Relaxed structures: Mg5Cd3S8

In Mg5Cd3S8, one Cd atom in 6 (site 1 of 2) was replaced by Cu or Au. All runs used one cell of 32 atoms, in which the atoms and the lattice relaxed.

Mg5Cd3S8 (P-4), relaxed in r2SCAN (VASP):
{"group": "P-4", "cell": {"a": 5.738, "c": 11.473}, "sites": [["Cd", "1c", 0.5, 0.5, 0], ["Cd", "2g", 0, 0.5, 0.7464], ["Mg", "1a", 0, 0, 0], ["Mg", "1b", 0, 0, 0.5], ["Mg", "1d", 0.5, 0.5, 0.5], ["Mg", "2g", 0, 0.5, 0.2527], ["S", "4h", 0.2347, 0.2501, 0.1265], ["S", "4h", 0.242, 0.7412, 0.3802]]}

Cu substituting for Cd (site 1 of 2) in Mg5Cd3S8 (P-4), 1 in 6, spin-polarized, relaxed in r2SCAN (VASP):
{"group": "I-4", "cell": {"a": 8.051, "c": 22.836}, "sites": [["Cd", "2d", 0, 0.5, 0.75], ["Cd", "8g", 0.2439, 0.2539, 0.3747], ["Cu", "2c", 0, 0.5, 0.25], ["Mg", "2a", 0, 0, 0], ["Mg", "2b", 0, 0, 0.5], ["Mg", "4e", 0, 0, 0.2496], ["Mg", "4f", 0, 0.5, 0.5032], ["Mg", "8g", 0.2449, 0.7457, 0.3744], ["S", "8g", 0.0075, 0.7577, 0.8136], ["S", "8g", 0.0076, 0.7404, 0.3071], ["S", "8g", 0.0084, 0.2464, 0.5626], ["S", "8g", 0.0084, 0.2534, 0.0592]]}

Cu substituting for Cd (site 1 of 2) in Mg5Cd3S8 (P-4), 1 in 6, spin-polarized, relaxed in PBEsol (VASP):
{"group": "I-4", "cell": {"a": 8.015, "c": 22.772}, "sites": [["Cd", "2d", 0, 0.5, 0.75], ["Cd", "8g", 0.2436, 0.2539, 0.3745], ["Cu", "2c", 0, 0.5, 0.25], ["Mg", "2a", 0, 0, 0], ["Mg", "2b", 0, 0, 0.5], ["Mg", "4e", 0, 0, 0.25], ["Mg", "4f", 0, 0.5, 0.5035], ["Mg", "8g", 0.2441, 0.7453, 0.374], ["S", "8g", 0.0055, 0.7379, 0.3067], ["S", "8g", 0.0059, 0.7565, 0.8134], ["S", "8g", 0.0069, 0.2535, 0.0595], ["S", "8g", 0.0073, 0.2461, 0.5632]]}

Au substituting for Cd (site 1 of 2) in Mg5Cd3S8 (P-4), 1 in 6, spin-polarized, relaxed in r2SCAN (VASP):
{"group": "I-4", "cell": {"a": 8.08, "c": 22.994}, "sites": [["Au", "2c", 0, 0.5, 0.25], ["Cd", "2d", 0, 0.5, 0.75], ["Cd", "8g", 0.2483, 0.2505, 0.3763], ["Mg", "2a", 0, 0, 0], ["Mg", "2b", 0, 0, 0.5], ["Mg", "4e", 0, 0, 0.2483], ["Mg", "4f", 0, 0.5, 0.5008], ["Mg", "8g", 0.248, 0.7486, 0.3758], ["S", "8g", 0.0068, 0.7555, 0.3113], ["S", "8g", 0.0078, 0.7565, 0.8138], ["S", "8g", 0.0082, 0.2513, 0.0599], ["S", "8g", 0.009, 0.2493, 0.5605]]}
